Trigonal V2CrMn3 from first principles

V2CrMn3 was derived from Mo2CrMn3 (R-3m) by replacing Mo by V.

Structure relaxed by PBEsol in the program VASP. Relaxed separately: the hybrid HSE06 (our DFT code), the machine-learned potential PET-OMat-S and r2SCAN (our DFT code).

Computing times, on virtual CPUs of a shared AMD EPYC server
Method | k-points | One run
PBEsol (VASP) | 9×9×9 | not given
TM (VASP) | 9×9×9 | not given
r2SCAN (our DFT code) | 9×9×9 | 23 s on 1 CPU
HSE06 (our DFT code) | 7×7×7 | 48 s on 2 CPUs
HSE12s (our DFT code) | 7×7×7 | 46 s on 2 CPUs
RPA@r2SCAN (VASP) | n/a | not given
PET-OMat-S | n/a | 1 s on 1 CPU
One run is the wall time to compute the 6-atom cell from scratch, at fixed geometry with those k-points, plus any analysis of its bands, orbitals and charges, which differs between methods. The RPA's time for a cell covers about twenty starts of its program, on the primitive cell and several k-meshes, which count as one run.

The properties listed below are for a state with no moment on Cr or Mn. The formation energy's elemental references include antiferromagnetic fcc Mn. HSE06 tends to make a metal's bands too wide and its moments too large, so a GGA is often nearer to measurement. The density of states is a broadened average over interpolated bands, and can be 20% or more from the value at the Fermi level itself.

The crystal is trigonal (R-3m). Its primitive cell in extended XYZ format, in Å:
6
Lattice="2.3232 1.3413 3.7157 -2.3232 1.3413 3.7157 0 -2.6826 3.7157" pbc="T T T"
Cr 0 0 0
Mn 0 -1.341 1.858
Mn 1.162 0.671 1.858
Mn -1.162 0.671 1.858
V 0 0 4.184
V 0 0 6.963

At 0 K, r2SCAN finds no imaginary vibration at the zone centre, though HSE06 finds it unstable against strain. The RPA's numerical error is about 5 meV per atom in a crystal with a clear gap and 15 in one without, or at times three times that, so it doesn't resolve smaller differences. Its formation energies count from magnetic elements whose own energies can be 0.1 to 0.2 eV per atom off. In RPA@r2SCAN (VASP), at the PBEsol geometry and so with some strain energy, this crystal's formation energy from the elements is −0.027 eV/atom.

Property | PBEsol | HSE06 | PET-OMat-S | r2SCAN
Formation energy (eV/atom) | −0.087 | n/a | −0.099 | 0.195
Volume per atom (Å³) | 11.58 | 11.48 | 11.99 | 11.74
Bulk modulus (GPa) | n/a | n/a | 213 | 262
Density of states at E_F (states/eV per atom) | 1.79 | 0.63 | n/a | 1.58
Shear modulus (GPa) | n/a | n/a | 61 | 73
Debye temperature from elasticity (K) | n/a | n/a | 423 | 460
Highest phonon at Γ (cm⁻¹) | n/a | 416 | 406 | 414

It has no band gap in PBEsol, and the states at the Fermi level are mainly Mn d and V d. It has none in HSE06 or HSE12s either.